Relaxed structures: AgGeSiP3

The amount of Fe in AgGeSiP3 was varied, by putting it in place of one Ge atom in cells of 36 and 24 atoms. In each cell the atoms and the lattice relaxed.

AgGeSiP3 (Cm), relaxed in PBEsol:
{"group": "Cm", "cell": {"a": 12.677, "b": 3.757, "c": 5.551, "beta": 115.79}, "sites": [["Ag", "2a", 0, 0, 0.9981], ["Ge", "2a", 0.3331, 0, 0.3314], ["P", "2a", 0.0032, 0.5, 0.2817], ["P", "2a", 0.1711, 0, 0.9077], ["P", "2a", 0.3237, 0.5, 0.5797], ["Si", "2a", 0.1636, 0.5, 0.6606]]}

Fe substituting for Ge in AgGeSiP3 (Cm), 16.7% Fe, spin-polarized, relaxed in PBEsol:
36
Lattice="3.8582 -5.4973 5.0172 -3.8582 -5.4973 -5.0172 4.8866 0 -10.118" pbc="T T T"
P 2.182 -5.367 -12.965
Ge 1.491 -7.255 -11.787
Fe 1.739 -3.665 -11.734
Ag 4.72 -3.665 -10.128
P 2.335 -3.665 -9.67
P 2.51 -7.301 -9.645
Si 2.111 -9.162 -8.376
Si 1.993 -5.482 -8.348
Si 1.993 -1.848 -8.348
P -0.244 -5.492 -7.961
P 5.95 -3.665 -8.008
P 6.04 -7.459 -7.948
Ge 5.349 -5.571 -6.77
P 3.53 -9.162 -6.59
P 3.06 -5.61 -6.416
P 3.06 -1.72 -6.416
Ag 2.438 -10.741 -5.091
Ag 2.438 -7.583 -5.091
Ag 2.477 -3.665 -5.055
P 0.066 -7.363 -4.577
P 6.368 -5.526 -4.628
P 0.073 -3.665 -4.582
Si -0.526 -5.509 -3.359
P 3.723 -3.665 -2.959
P 3.614 -7.335 -2.944
Ge 2.887 -9.162 -1.666
Ge 2.928 -5.478 -1.696
Ge 2.928 -1.852 -1.696
P 0.645 -5.45 -1.471
P 0.645 -1.879 -1.471
P 0.59 -9.162 -1.392
Ag 0.02 -7.244 0.022
Ag 0.02 -0.086 0.022
P 3.924 -5.464 0.441
Si 3.332 -7.317 1.658
Si 3.305 -3.665 1.708

Fe substituting for Ge in AgGeSiP3 (Cm), 16.7% Fe, spin-polarized, relaxed in r2SCAN (doubtful):
36
Lattice="3.9415 -5.5274 5.0631 -3.9415 -5.5274 -5.0631 4.9201 0 -10.155" pbc="T T T"
P 2.224 -5.455 -13.02
Ge 1.507 -7.317 -11.85
Fe 1.522 -3.685 -11.81
Ag 4.923 -7.345 -10.101
Ag 4.883 -3.685 -10.131
Ag 4.923 -0.024 -10.101
P 2.47 -7.361 -9.682
P 2.441 -3.685 -9.657
Si 2.013 -5.507 -8.397
Si 2.013 -1.863 -8.397
P 6.165 -7.442 -7.957
P -0.234 -5.522 -7.981
P 6.117 -3.685 -7.984
Ge 5.449 -5.581 -6.787
P 3.252 -9.212 -6.667
Ge -0.992 -3.685 -6.73
P 3.146 -5.616 -6.496
P 3.146 -1.754 -6.496
Ag 2.47 -10.904 -5.067
Ag 2.47 -7.521 -5.067
Ag 2.433 -3.685 -5.129
P 0.038 -7.396 -4.62
P 6.411 -5.536 -4.619
P 0.012 -3.685 -4.603
Si -0.529 -5.555 -3.371
Si 5.881 -3.685 -3.371
P 3.645 -3.685 -2.975
P 3.707 -7.375 -2.918
Ge 2.949 -5.522 -1.69
Ge 2.949 -1.847 -1.69
P 0.648 -9.212 -1.452
P 0.656 -5.526 -1.481
P 0.656 -1.844 -1.481
P 3.98 -5.501 0.443
Si 3.412 -7.342 1.692
Si 3.422 -3.685 1.716

Fe substituting for Ge in AgGeSiP3 (Cm), 25% Fe, spin-polarized, relaxed in PBEsol:
24
Lattice="-2.4452 -3.6678 5.0286 -2.4452 3.6678 5.0286 -10.1438 -3.6678 -4.934" pbc="T T T"
P -9.006 -3.567 -2.767
Fe -9.503 -1.834 -1.627
P -11.55 -1.834 -1.348
Ag -6.394 -1.834 0.047
Ag -12.575 -3.524 0.085
Ag -12.575 -0.144 0.085
P -8.805 -1.834 0.373
P -2.363 -0.012 0.511
Si -9.264 -3.633 1.718
Si -9.264 -0.035 1.718
Si -2.926 -1.834 1.771
P -5.16 -1.834 2.132
P -11.452 -3.768 2.261
Ge -5.845 -3.672 3.421
Ge -12.108 -1.834 3.381
Ge -5.845 0.004 3.421
P -8.131 -3.676 3.635
P -8.131 0.008 3.635
P -1.817 -1.834 3.68
Ag -8.751 -1.834 5.104
P -11.153 -1.834 5.546
P -4.809 0.012 5.539
Si -5.257 -1.834 6.836
P -7.507 -1.834 7.197

Fe substituting for Ge in AgGeSiP3 (Cm), 25% Fe, spin-polarized, relaxed in r2SCAN (doubtful):
24
Lattice="-2.4606 -3.6756 5.0848 -2.4606 3.6756 5.0848 -10.35 -3.6756 -5.0584" pbc="T T T"
P -9.116 -3.632 -2.894
Fe -9.79 -1.838 -1.644
P -12.017 -1.838 -1.518
Ag -12.805 -3.601 0.024
Ag -12.805 -0.075 0.024
Ag -6.395 -1.838 0.069
P -8.828 -1.838 0.474
P -2.443 -0.003 0.489
Si -9.382 -3.637 1.716
Si -9.382 -0.039 1.716
Si -2.942 -1.838 1.765
P -11.576 -3.719 2.19
P -5.17 -1.838 2.198
Ge -5.926 -3.682 3.439
Ge -12.266 -1.838 3.361
Ge -5.926 0.006 3.439
P -8.22 -3.694 3.635
P -1.775 -1.838 3.643
P -8.22 0.018 3.635
Ag -8.913 -1.838 5.099
P -11.344 -1.838 5.562
P -4.903 0.003 5.574
Si -5.425 -1.838 6.853
P -7.668 -1.838 7.239
